Relaxed structures: CdCN2

Superlattices of CdCN2 and CaCN2 were built with (0001) interfaces. Each has n planes of Cd and then n of Ca, and n was varied. Each stands free: its atoms and lattice relaxed, so the two kinds of layer share one in-plane lattice. The two pure crystals are given unstrained, in the same structure.

CaCdC2N4 (R-3m), 1 + 1 superlattice, relaxed in PBEsol (VASP):
{"group": "R-3m", "cell": {"a": 3.6, "c": 29.284}, "sites": [["C", "6c", 0, 0, 0.2488], ["Ca", "3a", 0, 0, 0], ["Cd", "3b", 0, 0, 0.5], ["N", "6c", 0, 0, 0.2065], ["N", "6c", 0, 0, 0.2909]]}

CaCdC2N4 (R-3m), 2 + 2 superlattice, relaxed in r2SCAN (VASP):
{"group": "R-3m", "cell": {"a": 3.622, "c": 58.781}, "sites": [["C", "3a", 0, 0, 0], ["C", "3b", 0, 0, 0.5], ["C", "6c", 0, 0, 0.2486], ["Ca", "6c", 0, 0, 0.3758], ["Cd", "6c", 0, 0, 0.1257], ["N", "6c", 0, 0, 0.0209], ["N", "6c", 0, 0, 0.2276], ["N", "6c", 0, 0, 0.2695], ["N", "6c", 0, 0, 0.479]]}

CaCdC2N4 (R-3m), 2 + 2 superlattice, relaxed in PBEsol (VASP):
{"group": "R-3m", "cell": {"a": 3.598, "c": 58.588}, "sites": [["C", "3a", 0, 0, 0], ["C", "3b", 0, 0, 0.5], ["C", "6c", 0, 0, 0.2486], ["Ca", "6c", 0, 0, 0.3758], ["Cd", "6c", 0, 0, 0.1257], ["N", "6c", 0, 0, 0.0211], ["N", "6c", 0, 0, 0.2275], ["N", "6c", 0, 0, 0.2696], ["N", "6c", 0, 0, 0.4789]]}
